Relaxed structures: GaN

In GaN, one N atom in 18 was replaced by C, P or S. All runs used one cell of 36 atoms, in which the atoms and the lattice relaxed.

S substituting for N in GaN (P63mc), 1 in 18, relaxed in PBEsol (VASP):
{"group": "R3m", "cell": {"a": 9.669, "c": 15.811}, "sites": [["Ga", "3a", 0, 0, 0.2561], ["Ga", "3a", 0, 0, 0.6109], ["Ga", "3a", 0, 0, 0.9446], ["Ga", "9b", 0.0794, 0.5397, 0.1181], ["Ga", "9b", 0.1087, 0.5543, 0.7753], ["Ga", "9b", 0.1107, 0.2214, 0.7783], ["Ga", "18c", 0.0015, 0.3342, 0.9451], ["N", "3a", 0, 0, 0.0704], ["N", "3a", 0, 0, 0.7363], ["N", "9b", 0.1069, 0.5535, 0.8998], ["N", "9b", 0.1084, 0.5542, 0.2391], ["N", "9b", 0.1106, 0.5553, 0.5704], ["N", "18c", 0.0006, 0.3367, 0.4028], ["S", "3a", 0, 0, 0.4012]]}
